Relaxed structures: TaW2MoN4

One point defect at a time was put into TaW2MoN4: N vacancy (next to 3 Mo and 1 W); Mo vacancy; Ta vacancy. The perfect cell has 32 atoms. Its lattice was held, and the atoms relaxed.

TaW2MoN4 (P3m1), relaxed in PBEsol (VASP):
{"group": "P3m1", "cell": {"a": 2.968, "c": 12.488}, "sites": [["Mo", "1b", "1/3", "2/3", 0.6755], ["N", "1b", "1/3", "2/3", 0.0137], ["N", "1b", "1/3", "2/3", 0.5167], ["N", "1c", "2/3", "1/3", 0.267], ["N", "1c", "2/3", "1/3", 0.7617], ["Ta", "1b", "1/3", "2/3", 0.1731], ["W", "1c", "2/3", "1/3", 0.4235], ["W", "1c", "2/3", "1/3", 0.9189]]}

A neutral N vacancy (next to 3 Mo and 1 W) in TaW2MoN4 (P3m1), 32-atom cell, relaxed in PBEsol (VASP):
{"group": "P3m1", "cell": {"a": 5.937, "c": 12.488}, "sites": [["Mo", "1b", "1/3", "2/3", 0.683], ["Mo", "3d", 0.3176, 0.1588, 0.6791], ["N", "1a", 0, 0, 0.2636], ["N", "1b", "1/3", "2/3", 0.0144], ["N", "1b", "1/3", "2/3", 0.5216], ["N", "3d", 0.3215, 0.1607, 0.5203], ["N", "3d", 0.3227, 0.1614, 0.0088], ["N", "3d", 0.5035, 0.0069, 0.269], ["N", "3d", 0.5093, 0.0186, 0.7598], ["Ta", "1b", "1/3", "2/3", 0.1772], ["Ta", "3d", 0.3342, 0.1671, 0.1694], ["W", "1a", 0, 0, 0.4222], ["W", "1a", 0, 0, 0.9081], ["W", "3d", 0.003, 0.5015, 0.9158], ["W", "3d", 0.5009, 0.0017, 0.4272]]}

A neutral Mo vacancy in TaW2MoN4 (P3m1), 32-atom cell, relaxed in PBEsol (VASP):
{"group": "P3m1", "cell": {"a": 5.937, "c": 12.488}, "sites": [["Mo", "3d", 0.023, 0.5115, 0.6818], ["N", "1a", 0, 0, 0.01], ["N", "1a", 0, 0, 0.5021], ["N", "1c", "2/3", "1/3", 0.2641], ["N", "1c", "2/3", "1/3", 0.751], ["N", "3d", 0.161, 0.3219, 0.2686], ["N", "3d", 0.1675, 0.335, 0.7622], ["N", "3d", 0.5021, 0.0042, 0.5225], ["N", "3d", 0.5054, 0.0107, 0.0128], ["Ta", "1a", 0, 0, 0.1691], ["Ta", "3d", 0.006, 0.503, 0.173], ["W", "1c", "2/3", "1/3", 0.4221], ["W", "1c", "2/3", "1/3", 0.9104], ["W", "3d", 0.1675, 0.3351, 0.9186], ["W", "3d", 0.1705, 0.341, 0.4256]]}

A neutral Ta vacancy in TaW2MoN4 (P3m1), 32-atom cell, relaxed in PBEsol (VASP):
31
Lattice="5.9367 0 0 -2.9684 5.1414 0 0 0 12.4877" pbc="T T T"
N 2.963 1.679 0.329
N 1.391 4.197 0.424
N -1.599 4.258 0.448
N -0.094 1.604 0.496
Ta 0.594 0.317 2.027
Ta 3.886 2.088 2.21
Ta 1.244 3.567 2.429
N 1.89 1.427 2.916
N 4.607 0.457 3.002
N 3.142 3.684 3.143
N -0.413 3.095 3.249
W 4.509 0.742 5.12
W 1.593 0.941 5.114
W -0.043 3.357 5.227
W 3.018 3.435 5.18
N 0.045 1.605 6.349
N -1.478 4.377 6.344
N 3.014 1.669 6.407
N 1.51 4.273 6.395
Mo 0 1.667 8.391
Mo -1.484 4.261 8.366
Mo 1.472 4.254 8.422
Mo 2.96 1.673 8.456
N 1.427 0.779 9.565
N 4.478 0.825 9.567
N -0.029 3.395 9.584
N 2.981 3.421 9.559
W 1.424 0.806 11.609
W 4.415 0.783 11.597
W -0.086 3.365 11.641
W 2.91 3.391 11.58
